Relaxed structures: Mn2V2O7

Films of Mn2V2O7 with (110) faces were cut to different thicknesses. Each has the bulk's composition, and bare surfaces. Indices refer to the conventional cell of the ordered crystal (C2/m). The in-plane lattice was held at the bulk's, and all atoms relaxed.

Mn2V2O7 (C2/m), spin-polarized, relaxed in PBE (Quantum ESPRESSO):
{"group": "C2/m", "cell": {"a": 6.429, "b": 8.757, "c": 5.057, "beta": 102.41}, "sites": [["Mn", "4g", 0, 0.1864, 0], ["O", "2d", 0, 0.5, 0.5], ["O", "4i", 0.0785, 0, 0.2785], ["O", "8j", 0.2259, 0.3349, 0.2019], ["V", "4i", 0.2444, 0.5, 0.3953]]}

The (110) surface of Mn2V2O7 (C2/m), 5.1 Å film, spin-polarized, relaxed in PBE (Quantum ESPRESSO):
11
Lattice="5.0563 -0.0057 0 -0.6852 5.3883 0 0 0 17.3045" pbc="T T F"
O 0.842 3.023 6.565
O 2.801 5.357 6.554
Mn -0.147 1.332 7.174
V 1.651 4.34 7.333
O 1.168 0.012 8.088
O 2.524 3.563 8.652
O 4.565 1.726 9.216
V 3.397 2.786 9.971
Mn 0.824 0.412 10.131
O 4.206 4.104 10.739
O 2.247 1.769 10.75

The (110) surface of Mn2V2O7 (C2/m), 10.2 Å film, spin-polarized, relaxed in PBE (Quantum ESPRESSO):
22
Lattice="5.0563 -0.0057 0 -0.6852 5.3883 0 0 0 22.4012" pbc="T T F"
O 3.41 0.083 6.451
O 0.841 3.103 6.631
Mn 4.877 1.381 7.107
V 1.629 4.475 7.323
O 1.139 0.115 8.108
O 2.639 3.829 8.63
O 4.275 1.644 9.037
V 3.315 2.809 9.878
Mn 0.658 0.418 10.208
O 1.925 2.108 10.674
O 4.288 3.915 10.788
O 1.438 4.954 11.614
O 4.486 1.374 11.727
Mn 0.696 3.069 12.194
V 3.095 0.672 12.523
O 2.135 1.837 13.364
O 3.086 5.041 13.771
O 0.215 3.372 14.293
V 4.097 4.394 15.078
Mn 1.533 2.101 15.294
O 0.513 0.384 15.771
O 3.001 3.399 15.951

The (110) surface of Mn2V2O7 (C2/m), 15.3 Å film, spin-polarized, relaxed in PBE (Quantum ESPRESSO):
33
Lattice="5.0563 -0.0057 0 -0.6852 5.3883 0 0 0 27.4979" pbc="T T F"
O 3.39 0.096 6.455
O 0.798 3.145 6.608
Mn 4.844 1.419 7.071
V 1.59 4.505 7.323
O 1.103 0.165 8.089
O 2.549 3.838 8.655
O 4.23 1.705 8.98
V 3.293 2.835 9.888
Mn 0.612 0.485 10.178
O 1.885 2.136 10.703
O 4.269 4.003 10.72
O 4.385 1.507 11.606
O 1.386 5.01 11.701
Mn 0.637 3.125 12.146
V 3.029 0.816 12.504
O 2.059 1.929 13.406
O 3.201 5.307 13.749
O -0.028 3.302 14.092
V 4.059 4.409 14.994
Mn 1.394 2.105 15.352
O 0.646 0.22 15.797
O 2.703 3.718 15.892
O 2.819 1.221 16.778
O 0.147 3.094 16.795
Mn 1.419 4.745 17.32
V 3.795 2.39 17.61
O 2.858 3.52 18.517
O 4.538 1.387 18.842
O 0.929 5.065 19.409
V 0.441 0.725 20.175
Mn 2.244 3.806 20.427
O 1.233 2.086 20.89
O 3.698 5.128 21.043
